Fe2MnPtNi4 (Pmm2)

This crystal was derived from Fe2CoPtNi4 (Pmm2; itself made from Ni3Fe by substitution) by replacing Co by Mn.

We optimised the atoms and lattice with plane-wave PBEsol in VASP, keeping the symmetry. For comparison we relaxed it with the machine-learned potential PET-OMat-S.

Computing times, on virtual CPUs of a shared Intel Xeon server
Method | k-points | One run
PBEsol (VASP) | 10×11×5 | 3 min on 6 CPUs
PET-OMat-S | n/a | under 1 s on 1 CPU
One run is the wall time to compute the 8-atom cell from scratch, at fixed geometry with those k-points, plus any analysis of its bands, orbitals and charges, which differs between methods.

The formation energy's elemental references include antiferromagnetic fcc Mn. The density of states is a broadened average over interpolated bands, and can be 20% or more from the value at the Fermi level itself. Bulk Fe2MnPtNi4 was computed with parallel spins. At its relaxed geometry under PBEsol, one antiparallel start ends about 30 meV per magnetic atom lower, so the moment, gap and stability given are not the ground state's.

Property | Method and value
Formation energy (eV/atom) | PBEsol gives −0.062, PET-OMat-S gives −0.103
Spin moment per atom (μB) | PBEsol gives 1.45
Volume per atom (Å³) | PBEsol gives 11.55, PET-OMat-S gives 12.07
Bulk modulus (GPa) | PET-OMat-S gives 155
Density of states at E_F (states/eV per atom) | PBEsol gives 0.98

It has no band gap in PBEsol, and the states at the Fermi level are mainly Ni d and Fe d.

At 0 K, PET-OMat-S finds no imaginary vibration in a supercell of 32 atoms.

The crystal is orthorhombic (Pmm2). Its primitive cell in JSON:
{"lattice_angstrom": [[3.5764, 0.0, 0.0], [0.0, 0.0, 3.5923], [0.0, -7.1904, 0.0]], "species": ["Fe", "Fe", "Mn", "Ni", "Ni", "Ni", "Ni", "Pt"], "fractional": [[0.0, 0.0, 0.0075], [0.0, 0.0, 0.4923], [0.0, 0.5, 0.76], [0.0, 0.5, 0.2389], [0.5, 0.5, 0.0045], [0.5, 0.0, 0.2402], [0.5, 0.0, 0.7603], [0.5, 0.5, 0.4963]]}